Relaxed structures: SiO2

In SiO2, one O atom in 24 (site 1 of 2) was replaced by H or Br. All runs used one cell of 36 atoms, in which the atoms and the lattice relaxed.

H substituting for O (site 1 of 2) in SiO2 (P6322), 1 in 24, spin-polarized, relaxed in HSE06 (VASP):
{"group": "P321", "cell": {"a": 8.821, "c": 8.665}, "sites": [["H", "1a", 0, 0, 0], ["O", "2d", "1/3", "2/3", 0.0027], ["O", "3f", 0, 0.641, 0.5], ["O", "6g", 0.0481, 0.8568, 0.7292], ["O", "6g", 0.1424, 0.6185, 0.7569], ["O", "6g", 0.1904, 0.7147, 0.249], ["Si", "2c", 0, 0, 0.2056], ["Si", "2d", "1/3", "2/3", 0.1874], ["Si", "2d", "1/3", "2/3", 0.818], ["Si", "6g", 0.0001, 0.6607, 0.6839]]}

H substituting for O (site 1 of 2) in SiO2 (P6322), 1 in 24, spin-polarized, relaxed in PBEsol (VASP):
{"group": "P321", "cell": {"a": 8.792, "c": 8.714}, "sites": [["H", "1a", 0, 0, 0], ["O", "2d", "1/3", "2/3", 0.0033], ["O", "3f", 0, 0.64, 0.5], ["O", "6g", 0.056, 0.8608, 0.729], ["O", "6g", 0.1384, 0.6106, 0.7577], ["O", "6g", 0.1943, 0.7226, 0.2495], ["Si", "2c", 0, 0, 0.205], ["Si", "2d", "1/3", "2/3", 0.1879], ["Si", "2d", "1/3", "2/3", 0.8187], ["Si", "6g", 0.0002, 0.6606, 0.6838]]}

H substituting for O (site 1 of 2) in SiO2 (P6322), 1 in 24, spin-polarized, relaxed in r2SCAN (VASP):
{"group": "P321", "cell": {"a": 8.741, "c": 8.682}, "sites": [["H", "1a", 0, 0, 0], ["O", "2d", "1/3", "2/3", 0.0036], ["O", "3f", 0, 0.6391, 0.5], ["O", "6g", 0.0563, 0.861, 0.7279], ["O", "6g", 0.1382, 0.6103, 0.7581], ["O", "6g", 0.1946, 0.7231, 0.2497], ["Si", "2c", 0, 0, 0.2061], ["Si", "2d", "1/3", "2/3", 0.188], ["Si", "2d", "1/3", "2/3", 0.8192], ["Si", "6g", 0.0001, 0.6603, 0.6836]]}

Br substituting for O (site 1 of 2) in SiO2 (P6322), 1 in 24, spin-polarized, relaxed in HSE06 (VASP):
{"group": "P321", "cell": {"a": 8.736, "c": 8.902}, "sites": [["Br", "1a", 0, 0, 0], ["O", "2d", "1/3", "2/3", 0.0089], ["O", "3f", 0, 0.5859, 0.5], ["O", "6g", 0.0428, 0.8505, 0.6672], ["O", "6g", 0.1451, 0.631, 0.7682], ["O", "6g", 0.1904, 0.7166, 0.2514], ["Si", "2c", 0, 0, 0.2739], ["Si", "2d", "1/3", "2/3", 0.1891], ["Si", "2d", "1/3", "2/3", 0.8285], ["Si", "6g", 0.0004, 0.6485, 0.3288]]}

Br substituting for O (site 1 of 2) in SiO2 (P6322), 1 in 24, spin-polarized, relaxed in PBEsol (VASP):
{"group": "P321", "cell": {"a": 8.704, "c": 8.936}, "sites": [["Br", "1a", 0, 0, 0], ["O", "2d", "1/3", "2/3", 0.0106], ["O", "3f", 0, 0.5823, 0.5], ["O", "6g", 0.051, 0.8546, 0.6655], ["O", "6g", 0.1404, 0.623, 0.7704], ["O", "6g", 0.1948, 0.7253, 0.2534], ["Si", "2c", 0, 0, 0.2739], ["Si", "2d", "1/3", "2/3", 0.191], ["Si", "2d", "1/3", "2/3", 0.8302], ["Si", "6g", 0.0006, 0.6481, 0.3293]]}

Br substituting for O (site 1 of 2) in SiO2 (P6322), 1 in 24, spin-polarized, relaxed in r2SCAN (VASP):
{"group": "P321", "cell": {"a": 8.639, "c": 8.907}, "sites": [["Br", "1a", 0, 0, 0], ["O", "2d", "1/3", "2/3", 0.0113], ["O", "3f", 0, 0.5816, 0.5], ["O", "6g", 0.0525, 0.8551, 0.6647], ["O", "6g", 0.1397, 0.6217, 0.7707], ["O", "6g", 0.1955, 0.7266, 0.2542], ["Si", "2c", 0, 0, 0.276], ["Si", "2d", "1/3", "2/3", 0.1914], ["Si", "2d", "1/3", "2/3", 0.8311], ["Si", "6g", 0.0004, 0.6476, 0.3296]]}
